Relaxed structures: Si4C

In Si4C, one Si atom in 40 (site 2 of 5) was replaced by Ga, As or Bi. All runs used one cell of 50 atoms, in which the atoms and the lattice relaxed.

Si4C (Imm2), relaxed in HSE06:
{"group": "Imm2", "cell": {"a": 3.493, "b": 17.606, "c": 5.039}, "sites": [["C", "4d", 0, 0.0921, 0.4994], ["Si", "2a", 0, 0, 0.2939], ["Si", "2b", 0, 0.5, 0.5008], ["Si", "4d", 0, 0.1811, 0.2834], ["Si", "4d", 0, 0.2995, 0.496], ["Si", "4d", 0, 0.4004, 0.1989]]}

Si4C (Imm2), relaxed in HSE12s:
{"group": "Imm2", "cell": {"a": 3.486, "b": 17.579, "c": 5.033}, "sites": [["C", "4d", 0, 0.0921, 0.4993], ["Si", "2a", 0, 0, 0.2941], ["Si", "2b", 0, 0.5, 0.5008], ["Si", "4d", 0, 0.181, 0.2837], ["Si", "4d", 0, 0.2996, 0.496], ["Si", "4d", 0, 0.4005, 0.1987]]}

Ga substituting for Si (site 2 of 5) in Si4C (Imm2), 1 in 40, relaxed in r2SCAN:
50
Lattice="6.9319 0 -5.0906 5.1986 -8.8493 2.5449 -5.1986 -8.8493 -2.5449" pbc="T T T"
Si 1.73 -8.849 -6.142
Si 5.182 -14.144 -5.104
C 1.724 -10.486 -5.112
C 5.202 -10.477 -5.109
C 1.724 -7.212 -5.112
C 5.202 -7.221 -5.109
Si 5.182 -3.554 -5.104
Si -0.009 -10.598 -4.083
Si 3.458 -10.604 -4.086
Si 6.951 -10.602 -4.087
Si -0.009 -7.101 -4.083
Si 3.458 -7.094 -4.086
Si 6.951 -7.097 -4.087
Si 3.452 -14.483 -3.628
Si 6.928 -14.48 -3.644
Si 3.452 -3.215 -3.628
Si 6.928 -3.219 -3.644
C 3.448 -16.07 -2.554
Si 0.002 -12.369 -2.58
Si 3.473 -12.391 -2.579
Si 6.925 -12.389 -2.579
Si -3.474 -8.849 -2.56
Si 0.007 -8.849 -2.552
Si 3.464 -8.849 -2.594
Si 6.94 -8.849 -2.592
Si 10.396 -8.849 -2.557
Si 0.002 -5.329 -2.58
Si 3.473 -5.308 -2.579
Si 6.925 -5.31 -2.579
C 3.448 -1.629 -2.554
Si 1.709 -15.915 -1.515
Si 1.709 -1.783 -1.515
Si -1.726 -12.063 -1.084
Si 1.743 -12.054 -1.1
Si 5.199 -12.088 -1.074
Si -1.736 -8.849 -1.056
Si 1.757 -8.849 -1.054
Si 8.648 -8.849 -1.055
Si -1.726 -5.636 -1.084
Si 1.743 -5.644 -1.1
Si 5.199 -5.61 -1.074
Ga 5.201 -8.849 -1.013
Si 1.747 -14.138 -0.018
C 1.757 -10.483 -0.019
C 1.757 -7.216 -0.019
Si 1.747 -3.56 -0.018
C 5.198 -10.589 0.065
C 5.198 -7.11 0.065
Si 3.486 -10.632 1.027
Si 3.486 -7.067 1.027

Ga substituting for Si (site 2 of 5) in Si4C (Imm2), 1 in 40, relaxed in PBEsol (doubtful: it relaxed to a cell whose proportions differ from the given one's by over 8%):
50
Lattice="6.866 0 -5.0925 5.1494 -8.8369 2.5461 -5.1494 -8.8369 -2.5461" pbc="T T T"
Si 1.71 -8.837 -6.13
Si 5.129 -14.118 -5.113
C 1.708 -10.465 -5.108
C 5.155 -10.457 -5.107
C 1.708 -7.208 -5.108
C 5.155 -7.217 -5.107
Si 5.129 -3.556 -5.113
Si -0.009 -10.583 -4.097
Si 3.429 -10.592 -4.103
Si 6.884 -10.589 -4.103
Si -0.009 -7.091 -4.097
Si 3.429 -7.082 -4.103
Si 6.884 -7.085 -4.103
Si 3.414 -14.475 -3.618
Si 6.863 -14.472 -3.638
Si 3.414 -3.199 -3.618
Si 6.863 -3.202 -3.638
Si 0.001 -12.356 -2.597
Si 3.441 -12.376 -2.595
Si 6.86 -12.375 -2.595
Si -3.44 -8.837 -2.563
Si 0.019 -8.837 -2.558
Si 3.448 -8.837 -2.604
Si 6.86 -8.837 -2.601
Si 10.287 -8.837 -2.559
Si 0.001 -5.318 -2.597
Si 3.441 -5.298 -2.595
Si 6.86 -5.299 -2.595
C 3.411 -16.054 -2.545
C 3.411 -1.62 -2.545
Si 1.697 -15.889 -1.518
Si 1.697 -1.784 -1.518
Si 5.149 -12.06 -1.069
Si -1.707 -12.036 -1.077
Si 1.727 -12.023 -1.096
Si 1.727 -5.651 -1.096
Si -1.707 -5.638 -1.077
Si 5.149 -5.614 -1.069
Si -1.714 -8.837 -1.045
Si 1.754 -8.837 -1.039
Ga 5.152 -8.837 -0.973
Si 8.553 -8.837 -1.037
Si 1.733 -14.108 -0.029
C 1.742 -10.461 -0.011
C 1.742 -7.213 -0.011
Si 1.733 -3.566 -0.029
C 5.147 -10.57 0.075
C 5.147 -7.103 0.075
Si 3.445 -10.621 1.025
Si 3.445 -7.052 1.025

Ga substituting for Si (site 2 of 5) in Si4C (Imm2), 1 in 40, relaxed in HSE06:
50
Lattice="6.9087 0 -5.0865 5.1812 -8.8327 2.5429 -5.1812 -8.8327 -2.5429" pbc="T T T"
Si 1.724 -8.833 -6.134
Si 5.164 -14.113 -5.101
C 1.718 -10.465 -5.107
C 5.185 -10.456 -5.103
C 1.718 -7.2 -5.107
C 5.185 -7.209 -5.103
Si 5.164 -3.552 -5.101
Si -0.009 -10.579 -4.084
Si 3.447 -10.587 -4.088
Si 6.928 -10.584 -4.089
Si -0.009 -7.086 -4.084
Si 3.447 -7.079 -4.088
Si 6.928 -7.082 -4.089
Si 3.439 -14.462 -3.623
Si 6.905 -14.459 -3.641
Si 3.439 -3.203 -3.623
Si 6.905 -3.207 -3.641
Si 3.462 -12.37 -2.58
Si 6.902 -12.369 -2.58
Si 0.002 -12.348 -2.582
Si -3.462 -8.833 -2.558
Si 0.008 -8.833 -2.55
Si 3.454 -8.833 -2.596
Si 6.915 -8.833 -2.594
Si 10.359 -8.833 -2.555
Si 0.002 -5.317 -2.582
Si 3.462 -5.295 -2.58
Si 6.902 -5.297 -2.58
C 3.436 -16.041 -2.549
C 3.436 -1.624 -2.549
Si 1.706 -15.882 -1.515
Si 1.706 -1.783 -1.515
Si 5.181 -12.061 -1.073
Si -1.719 -12.034 -1.082
Si 1.738 -12.025 -1.099
Si -1.73 -8.833 -1.052
Si -1.719 -5.631 -1.082
Si 1.738 -5.641 -1.099
Si 5.181 -5.605 -1.073
Si 1.753 -8.833 -1.05
Ga 5.183 -8.833 -0.997
Si 8.617 -8.833 -1.05
Si 1.743 -14.107 -0.02
C 1.751 -10.461 -0.017
C 1.751 -7.204 -0.017
Si 1.743 -3.559 -0.02
C 5.181 -10.571 0.071
C 5.181 -7.094 0.071
Si 3.472 -10.615 1.025
Si 3.472 -7.05 1.025

Ga substituting for Si (site 2 of 5) in Si4C (Imm2), 1 in 40, relaxed in HSE12s:
50
Lattice="6.8976 0 -5.08 5.1728 -8.8192 2.5396 -5.1728 -8.8192 -2.5396" pbc="T T T"
Si 1.72 -8.819 -6.125
Si 5.156 -14.092 -5.093
C 1.716 -10.449 -5.101
C 5.177 -10.44 -5.098
C 1.716 -7.189 -5.101
C 5.177 -7.198 -5.098
Si 5.156 -3.546 -5.093
Si -0.008 -10.563 -4.08
Si 3.442 -10.571 -4.085
Si 6.916 -10.569 -4.085
Si -0.008 -7.075 -4.08
Si 3.442 -7.067 -4.085
Si 6.916 -7.07 -4.085
Si 3.434 -14.441 -3.618
Si 6.894 -14.437 -3.636
Si 3.434 -3.198 -3.618
Si 6.894 -3.201 -3.636
Si 3.456 -12.351 -2.576
Si 0.002 -12.329 -2.578
Si 6.891 -12.349 -2.575
Si -3.456 -8.819 -2.555
Si 3.449 -8.819 -2.596
Si 6.903 -8.819 -2.594
Si 10.34 -8.819 -2.552
Si 0.002 -5.309 -2.578
Si 3.456 -5.288 -2.576
Si 6.891 -5.289 -2.575
C 3.43 -16.017 -2.546
Si 0.01 -8.819 -2.548
C 3.43 -1.622 -2.546
Si 1.703 -15.857 -1.513
Si 1.703 -1.781 -1.513
Si -1.717 -12.015 -1.081
Si 1.735 -12.005 -1.098
Si 5.173 -12.042 -1.071
Si -1.717 -5.623 -1.081
Si 1.735 -5.633 -1.098
Si 5.173 -5.597 -1.071
Si -1.726 -8.819 -1.049
Si 1.752 -8.819 -1.046
Ga 5.174 -8.819 -0.99
Si 8.601 -8.819 -1.046
Si 1.739 -14.085 -0.019
C 1.749 -10.445 -0.018
C 1.749 -7.193 -0.018
Si 1.739 -3.553 -0.019
C 5.172 -10.557 0.071
C 5.172 -7.082 0.071
Si 3.466 -10.6 1.024
Si 3.466 -7.038 1.024

As substituting for Si (site 2 of 5) in Si4C (Imm2), 1 in 40, relaxed in r2SCAN:
50
Lattice="7.0573 0 -5.0255 5.2931 -8.8268 2.5129 -5.2931 -8.8268 -2.5129" pbc="T T T"
Si 1.766 -8.827 -6.062
Si 5.296 -14.119 -5.038
C 1.767 -10.451 -5.027
C 5.288 -10.452 -5.024
C 1.767 -7.202 -5.027
C 5.288 -7.201 -5.024
Si 5.296 -3.535 -5.038
Si 0.009 -10.577 -4.027
Si 3.531 -10.599 -4.043
Si 7.043 -10.602 -4.038
Si 0.009 -7.077 -4.027
Si 3.531 -7.055 -4.043
Si 7.043 -7.052 -4.038
Si 3.532 -14.454 -3.603
Si 7.059 -14.454 -3.603
Si 3.532 -3.199 -3.603
Si 7.059 -3.199 -3.603
C 3.537 -16.025 -2.509
Si 3.522 -12.363 -2.529
Si 7.064 -12.365 -2.526
Si 0 -12.344 -2.521
Si -3.528 -8.827 -2.505
Si 0.003 -8.827 -2.502
Si 3.444 -8.827 -2.539
Si 7.138 -8.827 -2.539
Si 10.587 -8.827 -2.504
Si 0 -5.309 -2.521
Si 3.522 -5.291 -2.529
Si 7.064 -5.289 -2.526
C 3.537 -1.629 -2.509
Si 1.786 -15.9 -1.509
Si 1.786 -1.754 -1.509
Si 5.293 -12.06 -1.101
Si -1.768 -12.029 -1.09
Si 1.764 -12.031 -1.086
As 5.292 -8.827 -1.116
Si -1.768 -5.625 -1.09
Si 1.764 -5.623 -1.086
Si 5.293 -5.594 -1.101
Si -1.765 -8.827 -1.036
Si 1.747 -8.827 -1.009
Si 8.84 -8.827 -1.011
Si 1.761 -14.122 -0.014
C 1.757 -10.457 0.007
C 5.293 -10.489 0.009
C 1.757 -7.197 0.007
C 5.293 -7.165 0.009
Si 1.761 -3.532 -0.014
Si 3.51 -10.582 1.007
Si 3.51 -7.071 1.007

As substituting for Si (site 2 of 5) in Si4C (Imm2), 1 in 40, relaxed in PBEsol (doubtful: it relaxed to a cell whose proportions differ from the given one's by over 8%):
50
Lattice="7.0167 0 -5.02 5.2623 -8.8071 2.5097 -5.2623 -8.8071 -2.5097" pbc="T T T"
Si 1.756 -8.807 -6.046
Si 5.267 -14.079 -5.043
C 1.757 -10.423 -5.014
C 5.257 -10.423 -5.01
C 1.757 -7.191 -5.014
C 5.257 -7.191 -5.01
Si 5.267 -3.535 -5.043
Si 0.01 -10.555 -4.031
Si 3.51 -10.579 -4.047
Si 7.002 -10.583 -4.042
Si 0.01 -7.059 -4.031
Si 3.51 -7.035 -4.047
Si 7.002 -7.031 -4.042
Si 3.514 -14.436 -3.593
Si 7.018 -14.434 -3.593
Si 3.514 -3.178 -3.593
Si 7.018 -3.18 -3.593
C 3.518 -15.994 -2.497
Si 0 -12.324 -2.525
Si 3.502 -12.344 -2.534
Si 7.023 -12.345 -2.53
Si -3.507 -8.807 -2.501
Si 0.003 -8.807 -2.498
Si 3.413 -8.807 -2.538
Si 7.108 -8.807 -2.538
Si 10.525 -8.807 -2.502
Si 0 -5.29 -2.525
Si 3.502 -5.27 -2.534
Si 7.023 -5.269 -2.53
C 3.518 -1.62 -2.497
Si 1.773 -15.863 -1.518
Si 1.773 -1.751 -1.518
Si -1.76 -11.988 -1.084
Si 1.754 -11.992 -1.078
Si 5.262 -12.019 -1.092
As 5.261 -8.807 -1.116
Si -1.76 -5.626 -1.084
Si 1.754 -5.623 -1.078
Si 5.262 -5.595 -1.092
Si -1.754 -8.807 -1.025
Si 1.734 -8.807 -0.995
Si 8.792 -8.807 -0.998
Si 1.749 -14.085 -0.024
C 5.262 -10.454 0.012
C 1.746 -10.429 0.016
C 1.746 -7.185 0.016
C 5.262 -7.16 0.012
Si 1.749 -3.53 -0.024
Si 3.492 -10.56 0.995
Si 3.492 -7.054 0.995

As substituting for Si (site 2 of 5) in Si4C (Imm2), 1 in 40, relaxed in HSE06:
50
Lattice="7.036 0 -5.0173 5.2772 -8.8062 2.5089 -5.2772 -8.8062 -2.5089" pbc="T T T"
Si 1.761 -8.806 -6.047
Si 5.281 -14.083 -5.033
C 1.763 -10.425 -5.016
C 5.272 -10.426 -5.013
C 1.763 -7.187 -5.016
C 5.272 -7.186 -5.013
Si 5.281 -3.53 -5.033
Si 0.009 -10.553 -4.025
Si 3.52 -10.576 -4.04
Si 7.021 -10.579 -4.036
Si 0.009 -7.059 -4.025
Si 3.52 -7.037 -4.04
Si 7.021 -7.034 -4.036
Si 3.522 -14.427 -3.596
Si 7.037 -14.427 -3.596
Si 3.522 -3.185 -3.596
Si 7.037 -3.185 -3.596
C 3.527 -15.989 -2.502
Si 0 -12.319 -2.519
Si 3.512 -12.337 -2.526
Si 7.042 -12.339 -2.523
Si -3.518 -8.806 -2.5
Si 0.003 -8.806 -2.497
Si 3.433 -8.806 -2.534
Si 7.117 -8.806 -2.534
Si 10.555 -8.806 -2.498
Si 0 -5.293 -2.519
Si 3.512 -5.275 -2.526
Si 7.042 -5.273 -2.523
C 3.527 -1.623 -2.502
Si 1.78 -15.862 -1.512
Si 1.78 -1.75 -1.512
Si -1.763 -11.993 -1.089
Si 1.758 -11.996 -1.083
Si 5.277 -12.023 -1.096
As 5.276 -8.806 -1.109
Si -1.763 -5.619 -1.089
Si 1.758 -5.616 -1.083
Si 5.277 -5.589 -1.096
Si -1.759 -8.806 -1.029
Si 1.741 -8.806 -1.001
Si 8.814 -8.806 -1.003
Si 1.755 -14.086 -0.017
C 5.277 -10.455 0.008
C 1.751 -10.43 0.011
C 1.751 -7.182 0.011
C 5.277 -7.158 0.008
Si 1.755 -3.526 -0.017
Si 3.5 -10.557 1
Si 3.5 -7.055 1

As substituting for Si (site 2 of 5) in Si4C (Imm2), 1 in 40, relaxed in HSE12s:
50
Lattice="7.0213 0 -5.0121 5.2662 -8.7923 2.5064 -5.2662 -8.7923 -2.5064" pbc="T T T"
Si 1.757 -8.792 -6.04
Si 5.27 -14.061 -5.028
C 1.759 -10.409 -5.012
C 5.261 -10.409 -5.009
C 1.759 -7.176 -5.012
C 5.261 -7.175 -5.009
Si 5.27 -3.524 -5.028
Si 3.513 -10.559 -4.036
Si 7.007 -10.562 -4.032
Si 0.009 -10.537 -4.022
Si 0.009 -7.048 -4.022
Si 3.513 -7.026 -4.036
Si 7.007 -7.023 -4.032
Si 3.515 -14.405 -3.592
Si 7.023 -14.405 -3.592
Si 3.515 -3.179 -3.592
Si 7.023 -3.18 -3.592
C 3.519 -15.964 -2.501
Si 0 -12.3 -2.516
Si 3.505 -12.317 -2.523
Si 7.027 -12.319 -2.521
Si -3.51 -8.792 -2.497
Si 0.003 -8.792 -2.495
Si 3.429 -8.792 -2.53
Si 7.1 -8.792 -2.53
Si 10.533 -8.792 -2.496
Si 0 -5.285 -2.516
Si 3.505 -5.267 -2.523
Si 7.027 -5.266 -2.521
C 3.519 -1.62 -2.501
Si 1.777 -15.837 -1.511
Si 1.777 -1.747 -1.511
Si -1.76 -11.974 -1.087
Si 1.754 -11.976 -1.081
Si 5.266 -12.003 -1.094
As 5.265 -8.792 -1.105
Si -1.76 -5.611 -1.087
Si 1.754 -5.608 -1.081
Si 5.266 -5.582 -1.094
Si -1.755 -8.792 -1.027
Si 1.738 -8.792 -1
Si 8.795 -8.792 -1.002
Si 1.752 -14.064 -0.017
C 1.747 -10.413 0.009
C 5.266 -10.437 0.006
C 1.747 -7.171 0.009
C 5.266 -7.148 0.006
Si 1.752 -3.52 -0.017
Si 3.492 -10.541 0.999
Si 3.492 -7.044 0.999

Bi substituting for Si (site 2 of 5) in Si4C (Imm2), 1 in 40, relaxed in r2SCAN:
50
Lattice="7.0884 0 -5.0561 5.3162 -8.8834 2.5279 -5.3162 -8.8834 -2.5279" pbc="T T T"
Si 1.781 -8.883 -6.11
C 1.758 -10.532 -5.086
C 5.307 -10.513 -5.06
C 5.307 -7.253 -5.06
C 1.758 -7.235 -5.086
Si 5.3 -14.185 -5.039
Si 5.3 -3.582 -5.039
Si 3.523 -10.689 -4.099
Si 7.1 -10.691 -4.091
Si 0.003 -10.628 -4.058
Si 0.003 -7.139 -4.058
Si 3.523 -7.078 -4.099
Si 7.1 -7.076 -4.091
Si 3.535 -14.54 -3.611
Si 7.081 -14.533 -3.634
Si 3.535 -3.227 -3.611
Si 7.081 -3.234 -3.634
Si 3.268 -8.883 -2.693
Si 7.365 -8.883 -2.689
C 3.537 -16.125 -2.524
Si 0 -12.369 -2.526
Si 3.545 -12.442 -2.543
Si 7.092 -12.442 -2.534
Si -3.551 -8.883 -2.531
Si -0.021 -8.883 -2.511
Si 10.658 -8.883 -2.527
Si 0 -5.398 -2.526
Si 3.545 -5.325 -2.543
Si 7.092 -5.325 -2.534
C 3.537 -1.642 -2.524
Si 1.789 -15.96 -1.479
Si 1.789 -1.807 -1.479
Bi 5.315 -8.883 -1.194
Si 5.316 -12.216 -1.083
Si -1.772 -12.104 -1.081
Si 1.788 -12.107 -1.104
Si -1.772 -5.662 -1.081
Si 1.788 -5.66 -1.104
Si 5.316 -5.551 -1.083
Si -1.791 -8.883 -1.047
Si 1.73 -8.883 -1.008
Si 8.914 -8.883 -1.008
Si 1.785 -14.188 0.013
C 1.8 -10.538 -0.011
C 1.8 -7.229 -0.011
Si 1.785 -3.579 0.013
C 5.319 -10.741 0.119
C 5.319 -7.026 0.119
Si 3.535 -10.695 1.048
Si 3.535 -7.072 1.048

Bi substituting for Si (site 2 of 5) in Si4C (Imm2), 1 in 40, relaxed in PBEsol (doubtful: it relaxed to a cell whose proportions differ from the given one's by over 8%):
50
Lattice="7.0443 0 -5.0509 5.2831 -8.8616 2.5252 -5.2831 -8.8616 -2.5252" pbc="T T T"
Si 1.771 -8.862 -6.095
C 1.746 -10.501 -5.076
C 1.746 -7.222 -5.076
Si 5.265 -14.142 -5.042
C 5.275 -10.48 -5.045
C 5.275 -7.243 -5.045
Si 5.265 -3.581 -5.042
Si 3.501 -10.668 -4.106
Si 7.055 -10.671 -4.097
Si 0.005 -10.602 -4.063
Si 0.005 -7.122 -4.063
Si 3.501 -7.056 -4.106
Si 7.055 -7.052 -4.097
Si 3.513 -14.518 -3.6
Si 7.036 -14.508 -3.627
Si 3.513 -3.205 -3.6
Si 7.036 -3.215 -3.627
Si 3.218 -8.862 -2.697
Si 7.348 -8.862 -2.693
Si 3.526 -12.419 -2.551
Si 3.526 -5.305 -2.551
C 3.514 -16.09 -2.509
Si 7.047 -12.419 -2.538
Si 0 -12.341 -2.529
Si -3.529 -8.862 -2.528
Si -0.018 -8.862 -2.506
Si 10.59 -8.862 -2.523
Si 0 -5.383 -2.529
Si 7.047 -5.304 -2.538
C 3.514 -1.633 -2.509
Si 1.777 -15.92 -1.486
Si 1.777 -1.803 -1.486
Bi 5.282 -8.862 -1.209
Si 5.282 -12.176 -1.072
Si -1.762 -12.06 -1.073
Si 1.781 -12.065 -1.098
Si -1.762 -5.663 -1.073
Si 1.781 -5.658 -1.098
Si 5.282 -5.547 -1.072
Si -1.781 -8.862 -1.036
Si 1.715 -8.862 -0.986
Si 8.863 -8.862 -0.988
Si 1.774 -14.145 0.004
C 1.79 -10.509 -0.001
C 1.79 -7.214 -0.001
Si 1.774 -3.578 0.004
C 5.285 -10.701 0.121
C 5.285 -7.022 0.121
Si 3.513 -10.669 1.039
Si 3.513 -7.054 1.039

Bi substituting for Si (site 2 of 5) in Si4C (Imm2), 1 in 40, relaxed in HSE06:
50
Lattice="7.0654 0 -5.0473 5.2991 -8.8615 2.5237 -5.2991 -8.8615 -2.5237" pbc="T T T"
Si 1.776 -8.862 -6.094
C 1.753 -10.504 -5.073
C 1.753 -7.219 -5.073
Si 5.283 -14.148 -5.033
C 5.291 -10.485 -5.047
C 5.291 -7.238 -5.047
Si 5.283 -3.575 -5.033
Si 3.512 -10.664 -4.095
Si 7.076 -10.666 -4.088
Si 0.004 -10.603 -4.055
Si 0.004 -7.12 -4.055
Si 3.512 -7.059 -4.095
Si 7.076 -7.057 -4.088
Si 3.525 -14.511 -3.604
Si 7.059 -14.503 -3.627
Si 3.525 -3.212 -3.604
Si 7.059 -3.22 -3.627
Si 3.256 -8.862 -2.685
Si 7.34 -8.862 -2.681
C 3.526 -16.087 -2.516
Si 3.534 -12.414 -2.54
Si 7.068 -12.415 -2.531
Si 0 -12.342 -2.524
Si -3.538 -8.862 -2.525
Si -0.021 -8.862 -2.506
Si 10.624 -8.862 -2.52
Si 0 -5.381 -2.524
Si 3.534 -5.309 -2.54
Si 7.068 -5.308 -2.531
C 3.526 -1.636 -2.516
Si 1.784 -15.922 -1.482
Si 1.784 -1.802 -1.482
Bi 5.297 -8.862 -1.191
Si 5.299 -12.177 -1.077
Si -1.767 -12.067 -1.078
Si 1.782 -12.07 -1.101
Si -1.767 -5.656 -1.078
Si 1.782 -5.653 -1.101
Si 5.299 -5.546 -1.077
Si -1.785 -8.862 -1.039
Si 1.722 -8.862 -0.999
Si 8.886 -8.862 -1
Si 1.778 -14.151 0.009
C 1.792 -10.51 -0.007
C 1.792 -7.213 -0.007
Si 1.778 -3.572 0.009
C 5.301 -10.697 0.114
C 5.301 -7.026 0.114
Si 3.522 -10.667 1.042
Si 3.522 -7.056 1.042

Bi substituting for Si (site 2 of 5) in Si4C (Imm2), 1 in 40, relaxed in HSE12s:
50
Lattice="7.0506 0 -5.042 5.2882 -8.8481 2.5212 -5.2882 -8.8481 -2.5212" pbc="T T T"
Si 1.772 -8.848 -6.087
C 1.75 -10.488 -5.069
C 1.75 -7.208 -5.069
Si 5.272 -14.127 -5.028
C 5.28 -10.47 -5.043
C 5.28 -7.227 -5.043
Si 5.272 -3.569 -5.028
Si 0.004 -10.587 -4.052
Si 3.506 -10.647 -4.091
Si 7.061 -10.649 -4.083
Si 0.004 -7.109 -4.052
Si 3.506 -7.049 -4.091
Si 7.061 -7.047 -4.083
Si 3.517 -14.489 -3.599
Si 7.044 -14.483 -3.623
Si 3.517 -3.207 -3.599
Si 7.044 -3.214 -3.623
Si 3.253 -8.848 -2.681
Si 7.32 -8.848 -2.676
C 3.518 -16.063 -2.516
Si 3.527 -12.395 -2.537
Si 7.054 -12.396 -2.528
Si 0 -12.323 -2.521
Si -3.531 -8.848 -2.522
Si -0.021 -8.848 -2.504
Si 10.602 -8.848 -2.517
Si 0 -5.373 -2.521
Si 3.527 -5.302 -2.537
Si 7.054 -5.301 -2.528
C 3.518 -1.633 -2.516
Si 1.781 -15.897 -1.481
Si 1.781 -1.799 -1.481
Bi 5.285 -8.848 -1.185
Si 5.288 -12.158 -1.076
Si 1.778 -12.051 -1.099
Si -1.763 -12.049 -1.077
Si -1.763 -5.648 -1.077
Si 1.778 -5.645 -1.099
Si 5.288 -5.538 -1.076
Si -1.781 -8.848 -1.038
Si 1.719 -8.848 -0.999
Si 8.867 -8.848 -1
Si 1.775 -14.13 0.009
C 1.788 -10.493 -0.008
C 1.788 -7.203 -0.008
Si 1.775 -3.567 0.009
C 5.29 -10.681 0.113
C 5.29 -7.015 0.113
Si 3.514 -10.651 1.04
Si 3.514 -7.045 1.04
